Crystal record: InScAl2Sb4 (I-4)

This crystal was derived from InGaAl2Sb4 (I-4; itself made from InSb by substitution) by replacing Ga by Sc.

We optimised the atoms and lattice with plane-wave r2SCAN in our DFT code, keeping the symmetry. For comparison we relaxed it with the hybrid HSE06 (our DFT code), PBEsol (our DFT code) and the machine-learned potential PET-OMat-S.

Computing times, on virtual CPUs of a shared AMD EPYC server
Method | k-points | One run
r2SCAN (our DFT code) | 8×8×8 | 3.4 min on 1 CPU
PBEsol (our DFT code) | 8×8×8 | 2.1 min on 1 CPU
LAK (VASP) | 8×8×8 | not given
HSE06 (our DFT code) | 8×8×8 | 63 s on 16 CPUs
HISS (our DFT code) | 8×8×8 | 82 s on 16 CPUs
PET-OMat-S | n/a | under 1 s on 1 CPU
One run is the wall time to compute the 8-atom cell from scratch, at fixed geometry with those k-points, plus any analysis of its bands, orbitals and charges, which differs between methods.

Spin-orbit coupling is left out of the properties listed below, though the crystal holds Sb.

Property | r2SCAN | HSE06 | PBEsol | PET-OMat-S
Band gap (eV) | 1.15 | 1.51 | 0.83 | n/a
Formation energy (eV/atom) | −0.326 | −0.328 | −0.144 | −0.176
Volume per atom (Å³) | 32.47 | 32.38 | 31.94 | 33.32
Bulk modulus (GPa) | n/a | n/a | n/a | 43
Harmonic-mean electron mass (m_e) | 0.372 | 0.346 | n/a | n/a
Harmonic-mean hole mass (m_e) | 0.48 | 0.43 | n/a | n/a
Highest TO phonon at Γ (cm⁻¹) | 300 | n/a | 297 | 287

In r2SCAN the gap is indirect; the valence edge is mainly Sb p and Sc d.

At 0 K, r2SCAN finds no imaginary vibration at the zone centre.

The crystal is tetragonal (I-4). Its primitive cell in POSCAR format:
InScAl2Sb4
1.0
-3.2084 3.2084 6.3091
3.2084 -3.2084 6.3091
3.2084 3.2084 -6.3091
Al Sc In Sb
2 1 1 4
Direct
0.75 0.25 0.5
0.5 0.5 0
0.25 0.75 0.5
0 0 0
0.3983 0.3759 0.5231
0.1247 0.6017 0.9776
0.8529 0.8753 0.4769
0.6241 0.1471 0.0224

Sc has 4 Sb at 2.84 Å; Al has 4 Sb at 2.68 Å; In has 4 Sb at 2.86 Å.